In4AgAu7Bi2Sb2 (Cm)

In4AgAu7Bi2Sb2 was built from InAu2Sb (Amm2) by making a 2 + 2 superlattice of Sb and Bi (100) planes (on the ordered crystal's own axes), then replacing 12.5% of the Au by Ag in an ordered pattern.

We optimised the atoms and lattice with plane-wave r2SCAN in VASP, keeping the symmetry. For comparison we relaxed it with PBEsol (VASP) and the machine-learned potential PET-OMAD-S.

Computing times, on virtual CPUs of a shared Intel Xeon server
Method | k-points | One run
r2SCAN (VASP) | 8×8×2 | not given
r2SCAN (GPAW) | 8×8×2 | 12 min on 8 CPUs
PBEsol (VASP) | 8×8×2 | not given
PET-OMAD-S | n/a | under 1 s on 1 CPU
One run is the wall time to compute the 16-atom cell from scratch, at fixed geometry with those k-points, plus any analysis of its bands, orbitals and charges, which differs between methods.

The density of states is a broadened average over interpolated bands, and can be 20% or more from the value at the Fermi level itself.

The crystal is monoclinic (Cm). Its primitive cell in POSCAR format:
In4AgAu7Bi2Sb2
1.0
4.0019 0 0
-2.0009 5.4192 0.0055
0 0.0174 16.6049
In Bi Sb Ag Au
4 2 2 1 7
Direct
0.7425 0.4849 0.0005
0.737 0.4741 0.2507
0.7374 0.4749 0.4996
0.736 0.4721 0.7495
0.4519 0.9039 0.877
0.4517 0.9033 0.6212
0.4557 0.9114 0.1311
0.4538 0.9075 0.3708
0.011 0.0221 0.0082
0.0001 0.0002 0.2502
0.001 0.002 0.491
0.9995 0.9991 0.7496
0.1845 0.369 0.8758
0.1999 0.3997 0.1273
0.1988 0.3977 0.3745
0.185 0.3701 0.623

Method | Formation energy (eV/atom) | Volume per atom (Å³) | Bulk modulus (GPa) | Density of states within 0.4 eV of E_F (states/eV per atom)
r2SCAN | −0.091 | 22.51 | n/a | 0.38
PBEsol | −0.110 | 21.76 | n/a | 0.38
PET-OMAD-S | −0.103 | 21.67 | 84 | n/a

It has no band gap in r2SCAN.

At 0 K, PET-OMAD-S finds a vibration that is very soft or unstable.